Relaxed structures: Sc2AlN3

In Sc2AlN3, one N atom in 24 (next to 2 Al and 4 Sc) was replaced by C, O or Se. All runs used one cell of 48 atoms, in which the atoms and the lattice relaxed.

Sc2AlN3 (P4/mmm), relaxed in r2SCAN:
{"group": "P4/mmm", "cell": {"a": 3.105, "c": 13.057}, "sites": [["Al", "2h", 0.5, 0.5, 0.1628], ["N", "1b", 0, 0, 0.5], ["N", "1c", 0.5, 0.5, 0], ["N", "2g", 0, 0, 0.1631], ["N", "2h", 0.5, 0.5, 0.3223], ["Sc", "1a", 0, 0, 0], ["Sc", "1d", 0.5, 0.5, 0.5], ["Sc", "2g", 0, 0, 0.3252]]}

Sc2AlN3 (P4/mmm), relaxed in r2SCAN+rVV10:
{"group": "P4/mmm", "cell": {"a": 3.099, "c": 13.036}, "sites": [["Al", "2h", 0.5, 0.5, 0.1629], ["N", "1b", 0, 0, 0.5], ["N", "1c", 0.5, 0.5, 0], ["N", "2g", 0, 0, 0.1631], ["N", "2h", 0.5, 0.5, 0.3226], ["Sc", "1a", 0, 0, 0], ["Sc", "1d", 0.5, 0.5, 0.5], ["Sc", "2g", 0, 0, 0.3254]]}

C substituting for N (next to 2 Al and 4 Sc) in Sc2AlN3 (P4/mmm), 1 in 24, relaxed in r2SCAN:
{"group": "I4/mmm", "cell": {"a": 6.224, "c": 26.141}, "sites": [["Al", "4e", 0, 0, 0.0825], ["Al", "4e", 0, 0, 0.419], ["Al", "8g", 0, 0.5, 0.0817], ["C", "2b", 0, 0, 0.5], ["N", "2a", 0, 0, 0], ["N", "4c", 0, 0.5, 0], ["N", "4e", 0, 0, 0.1625], ["N", "4e", 0, 0, 0.3398], ["N", "8f", 0.25, 0.25, 0.25], ["N", "8g", 0, 0.5, 0.1614], ["N", "16m", 0.2455, 0.2455, 0.0819], ["Sc", "4d", 0, 0.5, 0.25], ["Sc", "4e", 0, 0, 0.2496], ["Sc", "8h", 0.2477, 0.2477, 0], ["Sc", "16m", 0.25, 0.25, 0.3373]]}

C substituting for N (next to 2 Al and 4 Sc) in Sc2AlN3 (P4/mmm), 1 in 24, relaxed in PBEsol:
{"group": "I4/mmm", "cell": {"a": 6.187, "c": 26.067}, "sites": [["Al", "4e", 0, 0, 0.0825], ["Al", "4e", 0, 0, 0.419], ["Al", "8g", 0, 0.5, 0.0817], ["C", "2b", 0, 0, 0.5], ["N", "2a", 0, 0, 0], ["N", "4c", 0, 0.5, 0], ["N", "4e", 0, 0, 0.1632], ["N", "4e", 0, 0, 0.3389], ["N", "8f", 0.25, 0.25, 0.25], ["N", "8g", 0, 0.5, 0.1621], ["N", "16m", 0.2457, 0.2457, 0.0822], ["Sc", "4d", 0, 0.5, 0.25], ["Sc", "4e", 0, 0, 0.2497], ["Sc", "8h", 0.2478, 0.2478, 0], ["Sc", "16m", 0.25, 0.25, 0.1631]]}

C substituting for N (next to 2 Al and 4 Sc) in Sc2AlN3 (P4/mmm), 1 in 24, relaxed in r2SCAN+rVV10:
{"group": "I4/mmm", "cell": {"a": 6.212, "c": 26.1}, "sites": [["Al", "4e", 0, 0, 0.0826], ["Al", "4e", 0, 0, 0.419], ["Al", "8g", 0, 0.5, 0.0817], ["C", "2b", 0, 0, 0.5], ["N", "2a", 0, 0, 0], ["N", "4c", 0, 0.5, 0], ["N", "4e", 0, 0, 0.1626], ["N", "4e", 0, 0, 0.3396], ["N", "8f", 0.25, 0.25, 0.25], ["N", "8g", 0, 0.5, 0.1616], ["N", "16m", 0.2456, 0.2456, 0.082], ["Sc", "4d", 0, 0.5, 0.25], ["Sc", "4e", 0, 0, 0.2497], ["Sc", "8h", 0.2477, 0.2477, 0], ["Sc", "16m", 0.25, 0.25, 0.3372]]}

O substituting for N (next to 2 Al and 4 Sc) in Sc2AlN3 (P4/mmm), 1 in 24, relaxed in r2SCAN:
{"group": "I4mm", "cell": {"a": 6.192, "c": 26.239}, "sites": [["Al", "2a", 0, 0, 0.161], ["Al", "2a", 0, 0, 0.3349], ["Al", "2a", 0, 0, 0.6685], ["Al", "2a", 0, 0, 0.8348], ["Al", "4b", 0, 0.5, 0.1683], ["Al", "4b", 0, 0.5, 0.3329], ["N", "2a", 0, 0, 0.0872], ["N", "2a", 0, 0, 0.4112], ["N", "2a", 0, 0, 0.592], ["N", "2a", 0, 0, 0.7472], ["N", "2a", 0, 0, 0.9115], ["N", "4b", 0, 0.5, 0.0898], ["N", "4b", 0, 0.5, 0.2504], ["N", "4b", 0, 0.5, 0.4111], ["N", "8c", 0.2413, 0.2413, 0.1693], ["N", "8c", 0.2487, 0.2487, 0.8319], ["N", "8c", 0.2494, 0.2494, 0.5005], ["O", "2a", 0, 0, 0.2593], ["Sc", "2a", 0, 0, 0.0005], ["Sc", "2a", 0, 0, 0.4996], ["Sc", "4b", 0, 0.5, 0.0003], ["Sc", "8c", 0.248, 0.248, 0.7507], ["Sc", "8c", 0.2491, 0.2491, 0.5866], ["Sc", "8c", 0.2496, 0.2496, 0.914]]}

O substituting for N (next to 2 Al and 4 Sc) in Sc2AlN3 (P4/mmm), 1 in 24, relaxed in PBEsol:
{"group": "I4mm", "cell": {"a": 6.16, "c": 26.133}, "sites": [["Al", "2a", 0, 0, 0.1617], ["Al", "2a", 0, 0, 0.3353], ["Al", "2a", 0, 0, 0.6682], ["Al", "2a", 0, 0, 0.8342], ["Al", "4b", 0, 0.5, 0.1681], ["Al", "4b", 0, 0.5, 0.3331], ["N", "2a", 0, 0, 0.087], ["N", "2a", 0, 0, 0.4122], ["N", "2a", 0, 0, 0.5909], ["N", "2a", 0, 0, 0.7486], ["N", "2a", 0, 0, 0.9118], ["N", "4b", 0, 0.5, 0.0892], ["N", "4b", 0, 0.5, 0.2504], ["N", "4b", 0, 0.5, 0.4118], ["N", "8c", 0.2429, 0.2429, 0.1691], ["N", "8c", 0.2496, 0.2496, 0.5005], ["N", "8c", 0.2497, 0.2497, 0.332], ["O", "2a", 0, 0, 0.2573], ["Sc", "2a", 0, 0, 0.0005], ["Sc", "2a", 0, 0, 0.4998], ["Sc", "4b", 0, 0.5, 0.0003], ["Sc", "8c", 0.2482, 0.2482, 0.7507], ["Sc", "8c", 0.2493, 0.2493, 0.5862], ["Sc", "8c", 0.2496, 0.2496, 0.9144]]}

O substituting for N (next to 2 Al and 4 Sc) in Sc2AlN3 (P4/mmm), 1 in 24, relaxed in r2SCAN+rVV10:
{"group": "I4mm", "cell": {"a": 6.182, "c": 26.188}, "sites": [["Al", "2a", 0, 0, 0.1613], ["Al", "2a", 0, 0, 0.335], ["Al", "2a", 0, 0, 0.6684], ["Al", "2a", 0, 0, 0.8345], ["Al", "4b", 0, 0.5, 0.1683], ["Al", "4b", 0, 0.5, 0.3329], ["N", "2a", 0, 0, 0.0873], ["N", "2a", 0, 0, 0.4114], ["N", "2a", 0, 0, 0.5918], ["N", "2a", 0, 0, 0.7477], ["N", "2a", 0, 0, 0.9115], ["N", "4b", 0, 0.5, 0.0897], ["N", "4b", 0, 0.5, 0.2504], ["N", "4b", 0, 0.5, 0.4113], ["N", "8c", 0.2418, 0.2418, 0.1692], ["N", "8c", 0.2492, 0.2492, 0.8319], ["N", "8c", 0.2495, 0.2495, 0.5005], ["O", "2a", 0, 0, 0.2587], ["Sc", "2a", 0, 0, 0.0005], ["Sc", "2a", 0, 0, 0.4997], ["Sc", "4b", 0, 0.5, 0.0003], ["Sc", "8c", 0.2481, 0.2481, 0.7507], ["Sc", "8c", 0.2492, 0.2492, 0.5865], ["Sc", "8c", 0.2496, 0.2496, 0.9141]]}

Se substituting for N (next to 2 Al and 4 Sc) in Sc2AlN3 (P4/mmm), 1 in 24, relaxed in r2SCAN:
48
Lattice="-0.0262 6.3542 -0.0114 -6.3774 0.0261 0.0107 3.1531 3.14 13.1056" pbc="T T T"
Sc -0.143 3.412 0.011
Sc -0.185 6.34 0.016
Se -4.804 1.709 0.216
N -4.822 4.821 0.181
N -3.016 3.389 2.142
Al -4.764 4.327 2.131
N -0.203 3.418 2.158
N -3.078 6.462 2.182
N -0.248 6.485 2.191
Al -1.648 1.633 2.251
Al -4.807 0.924 2.43
Al -1.63 4.816 2.392
N -4.806 1.546 4.226
N -4.808 4.753 4.179
N -1.62 1.618 4.307
Sc -3.205 3.162 4.297
Sc -0.029 3.157 4.283
N -1.629 4.784 4.354
Sc -3.189 6.326 4.371
Sc -0.086 6.321 4.37
Sc 1.563 4.736 6.547
Sc 1.548 7.922 6.545
Sc -1.604 1.588 6.567
N -3.232 3.179 6.551
N -0.005 3.16 6.553
Sc -1.612 4.742 6.568
N -0.023 6.339 6.559
N -3.243 6.357 6.558
Sc 0 3.124 8.803
Sc -3.198 3.207 8.759
N -1.625 4.732 8.79
Sc -0.018 6.314 8.817
Sc -3.214 6.381 8.766
N -1.65 7.915 8.799
N 1.57 4.776 8.901
N 1.555 7.957 8.865
Al -1.466 4.562 10.711
Al -1.542 7.765 10.813
Al 1.823 8.095 10.827
N -0.315 3.013 10.925
N -3.276 3.36 10.929
Al 1.875 4.896 10.934
N -0.352 6.209 10.926
N -3.311 6.565 10.922
N 1.527 8.015 12.782
N 1.549 4.819 12.923
Sc 0.121 6.47 13.001
Sc 0 9.412 13.03

Se substituting for N (next to 2 Al and 4 Sc) in Sc2AlN3 (P4/mmm), 1 in 24, relaxed in PBEsol:
48
Lattice="-0.0101 6.3044 -0.0132 -6.3017 0.0101 0.0074 3.1304 3.1195 13.0712" pbc="T T T"
Sc -0.143 6.274 -0.011
N -4.741 4.767 0.075
Se -4.737 1.68 0.172
N -2.996 3.336 2.133
N -0.166 3.366 2.142
Al -4.707 4.362 2.132
Al -1.602 1.638 2.176
N -3.056 6.356 2.167
N -0.185 6.391 2.172
Al -4.746 0.977 2.42
Al -1.593 4.78 2.359
N -4.74 1.527 4.236
N -4.739 4.702 4.194
N -1.592 1.588 4.282
Sc -3.157 3.126 4.284
Sc -0.02 3.127 4.276
N -1.594 4.733 4.336
Sc -3.137 6.267 4.356
Sc -0.06 6.266 4.355
Sc -1.583 1.567 6.546
N -3.178 3.14 6.532
N -0.003 3.132 6.53
Sc -4.74 4.71 6.538
Sc -1.585 4.7 6.545
N -3.181 6.296 6.538
N -0.012 6.288 6.537
Sc 1.556 7.86 6.528
Sc -3.156 3.164 8.745
Sc 0.005 3.106 8.754
N -1.589 4.693 8.765
N 1.562 4.732 8.84
Sc -3.162 6.316 8.756
Sc -0.006 6.272 8.771
N -1.601 7.85 8.796
N 1.557 7.889 8.814
Al -1.452 4.536 10.688
Al -1.506 7.719 10.848
Al 1.724 8.037 10.797
N -0.186 3.009 10.894
N -3.223 3.31 10.903
Al 1.738 4.864 10.904
N -0.21 6.145 10.901
N -3.255 6.467 10.897
N 1.54 7.947 12.798
N 1.549 4.77 12.985
Sc 0.133 6.431 13.007
Sc 0.052 9.35 13.019
Sc 2.998 6.488 13.059

Se substituting for N (next to 2 Al and 4 Sc) in Sc2AlN3 (P4/mmm), 1 in 24, relaxed in r2SCAN+rVV10:
48
Lattice="-0.0208 6.3393 -0.0116 -6.3543 0.0207 0.0097 3.1464 3.1348 13.0817" pbc="T T T"
Sc -0.141 3.397 0.005
Sc -0.169 6.316 0.009
Se -4.784 1.699 0.203
N -4.797 4.804 0.15
N -3.009 3.378 2.135
Al -4.747 4.335 2.128
Al -1.634 1.632 2.224
N -0.192 3.406 2.15
N -3.069 6.433 2.174
N -0.229 6.458 2.182
Al -4.789 0.934 2.423
Al -1.618 4.805 2.379
N -4.786 1.541 4.22
N -4.787 4.739 4.176
N -1.612 1.61 4.292
Sc -0.026 3.148 4.275
Sc -3.19 3.151 4.287
N -1.618 4.769 4.342
Sc -3.172 6.309 4.361
Sc -0.078 6.305 4.36
N -3.215 3.167 6.538
N -0.004 3.152 6.539
Sc 1.563 4.726 6.535
N -3.223 6.338 6.545
N -0.019 6.324 6.546
Sc 1.551 7.904 6.533
Sc -1.597 1.582 6.554
Sc -1.604 4.73 6.554
Sc -3.185 3.193 8.747
Sc 0.002 3.12 8.779
N -1.614 4.721 8.777
Sc -0.013 6.303 8.796
Sc -3.197 6.361 8.754
N -1.636 7.896 8.791
N 1.556 7.937 8.842
N 1.568 4.763 8.876
Al -1.457 4.553 10.695
Al -1.527 7.75 10.815
Al 1.795 8.078 10.808
N -0.279 3.011 10.905
N -3.263 3.346 10.912
Al 1.84 4.886 10.916
N -0.314 6.191 10.909
N -3.299 6.537 10.904
N 1.531 7.995 12.774
N 1.549 4.804 12.93
Sc 0.124 6.461 12.991
Sc 0.02 9.396 13.015
